Relaxed structures: PbSiGe2

Hydrostatic pressure was applied to PbSiGe2. The atoms and the lattice relaxed at each pressure.

PbSiGe2 (P3m1), at 1.5 GPa, relaxed in PBE (GPAW):
{"group": "P3m1", "cell": {"a": 4.162, "c": 7.013}, "sites": [["Ge", "1a", 0, 0, 0.5305], ["Ge", "1c", "2/3", "1/3", 0.9766], ["Pb", "1c", "2/3", "1/3", 0.368], ["Si", "1a", 0, 0, 0.8749]]}

PbSiGe2 (P3m1), at 3 GPa, relaxed in PBE (GPAW):
{"group": "P3m1", "cell": {"a": 4.125, "c": 6.96}, "sites": [["Ge", "1a", 0, 0, 0.531], ["Ge", "1c", "2/3", "1/3", 0.9764], ["Pb", "1c", "2/3", "1/3", 0.367], ["Si", "1a", 0, 0, 0.8756]]}

PbSiGe2 (P3m1), at 4.5 GPa, relaxed in PBE (GPAW):
{"group": "P3m1", "cell": {"a": 4.092, "c": 6.915}, "sites": [["Ge", "1a", 0, 0, 0.5315], ["Ge", "1c", "2/3", "1/3", 0.9762], ["Pb", "1c", "2/3", "1/3", 0.3662], ["Si", "1a", 0, 0, 0.8761]]}

PbSiGe2 (P3m1), at 6 GPa, relaxed in PBE (GPAW):
{"group": "P3m1", "cell": {"a": 4.062, "c": 6.873}, "sites": [["Ge", "1a", 0, 0, 0.5319], ["Ge", "1c", "2/3", "1/3", 0.9761], ["Pb", "1c", "2/3", "1/3", 0.3654], ["Si", "1a", 0, 0, 0.8766]]}
